Relaxed structures: Ga2S3

In Ga2S3, every Ga atom was replaced by Al or In. Each began in the structure of Ga2S3, and the atoms and the lattice relaxed within its symmetry.

Ga2S3 (I41md), relaxed in LDA (GPAW):
{"group": "I4_1md", "cell": {"a": 6.681, "c": 10.474}, "sites": [["Ga", "8b", 0, 0.2332, 0.7497], ["S", "4a", 0, 0, 0.3723], ["S", "8b", 0, 0.2455, 0.9676]]}

Ga2S3 (I41md), relaxed in SCAN+rVV10 (VASP):
{"group": "I4_1md", "cell": {"a": 6.74, "c": 10.545}, "sites": [["Ga", "8b", 0, 0.2331, 0.7495], ["S", "4a", 0, 0, 0.3763], ["S", "8b", 0, 0.2492, 0.9658]]}

Al2S3 (I41md), relaxed in LDA (GPAW):
{"group": "I4_1md", "cell": {"a": 6.627, "c": 10.38}, "sites": [["Al", "8b", 0, 0.2298, 0.7489], ["S", "4a", 0, 0, 0.3766], ["S", "8b", 0, 0.2467, 0.9662]]}

Al2S3 (I41md), relaxed in SCAN+rVV10 (VASP):
{"group": "I4_1md", "cell": {"a": 6.692, "c": 10.466}, "sites": [["Al", "8b", 0, 0.2292, 0.7488], ["S", "4a", 0, 0, 0.3801], ["S", "8b", 0, 0.2501, 0.9646]]}

In2S3 (I41md), relaxed in r2SCAN (our DFT code):
{"group": "I4_1md", "cell": {"a": 7.292, "c": 11.586}, "sites": [["In", "8b", 0, 0.2358, 0.7508], ["S", "4a", 0, 0, 0.376], ["S", "8b", 0, 0.2505, 0.9646]]}

In2S3 (I41md), relaxed in PBEsol (our DFT code):
{"group": "I4_1md", "cell": {"a": 7.23, "c": 11.528}, "sites": [["In", "8b", 0, 0.2363, 0.7509], ["S", "4a", 0, 0, 0.3742], ["S", "8b", 0, 0.2478, 0.9654]]}

In2S3 (I41md), relaxed in LDA (GPAW):
{"group": "I4_1md", "cell": {"a": 7.094, "c": 11.299}, "sites": [["In", "8b", 0, 0.237, 0.751], ["S", "4a", 0, 0, 0.3701], ["S", "8b", 0, 0.2437, 0.9674]]}

In2S3 (I41md), relaxed in SCAN+rVV10 (VASP):
{"group": "I4_1md", "cell": {"a": 7.222, "c": 11.385}, "sites": [["In", "8b", 0, 0.2362, 0.7504], ["S", "4a", 0, 0, 0.372], ["S", "8b", 0, 0.2477, 0.967]]}

Al2S3 (I41md), held on the lattice of Ga2S3, relaxed in r2SCAN (our DFT code):
{"group": "I4_1md", "cell": {"a": 6.778, "c": 10.643}, "sites": [["Al", "8b", 0, 0.2288, 0.7488], ["S", "4a", 0, 0, 0.3844], ["S", "8b", 0, 0.2532, 0.9624]]}

Al2S3 (I41md), held on the lattice of Ga2S3, relaxed in PBEsol (our DFT code):
{"group": "I4_1md", "cell": {"a": 6.733, "c": 10.595}, "sites": [["Al", "8b", 0, 0.2295, 0.7489], ["S", "4a", 0, 0, 0.3812], ["S", "8b", 0, 0.2499, 0.9639]]}

Al2S3 (I41md), held on the lattice of Ga2S3, relaxed in LDA (GPAW):
{"group": "I4_1md", "cell": {"a": 6.681, "c": 10.474}, "sites": [["Al", "8b", 0, 0.2295, 0.7489], ["S", "4a", 0, 0, 0.3795], ["S", "8b", 0, 0.2489, 0.9648]]}

Al2S3 (I41md), held on the lattice of Ga2S3, relaxed in SCAN+rVV10 (VASP):
{"group": "I4_1md", "cell": {"a": 6.74, "c": 10.549}, "sites": [["Al", "8b", 0, 0.229, 0.7487], ["S", "4a", 0, 0, 0.3825], ["S", "8b", 0, 0.2522, 0.9635]]}
